Relaxed structures: Sn2OF5

In Sn2OF5, every Sn atom was replaced by Ge or Pb. Each began in the structure of Sn2OF5, and the atoms and the lattice relaxed within its symmetry.

Sn2OF5 (C2/m), relaxed in PBEsol (GPAW):
{"group": "C2/m", "cell": {"a": 9.12, "b": 6.665, "c": 8.225, "beta": 116.38}, "sites": [["F", "4i", 0.1053, 0.5, 0.7648], ["F", "4i", 0.2025, 0, 0.8588], ["F", "4i", 0.2225, 0.5, 0.4952], ["F", "8j", 0.0895, 0.21, 0.1973], ["O", "4h", 0, 0.1946, 0.5], ["Sn", "2b", 0, 0.5, 0], ["Sn", "2d", 0, 0.5, 0.5], ["Sn", "4i", 0.0276, 0, 0.3212]]}

Pb2OF5 (C2/m), held on the lattice of Sn2OF5, relaxed in PBEsol (GPAW):
{"group": "C2/m", "cell": {"a": 9.12, "b": 6.665, "c": 8.225, "beta": 116.39}, "sites": [["F", "4i", 0.1087, 0.5, 0.7785], ["F", "4i", 0.2022, 0, 0.8896], ["F", "4i", 0.2217, 0.5, 0.4719], ["F", "8j", 0.1161, 0.2142, 0.1961], ["O", "4h", 0, 0.1932, 0.5], ["Pb", "2b", 0, 0.5, 0], ["Pb", "2d", 0, 0.5, 0.5], ["Pb", "4i", 0.0308, 0, 0.3111]]}
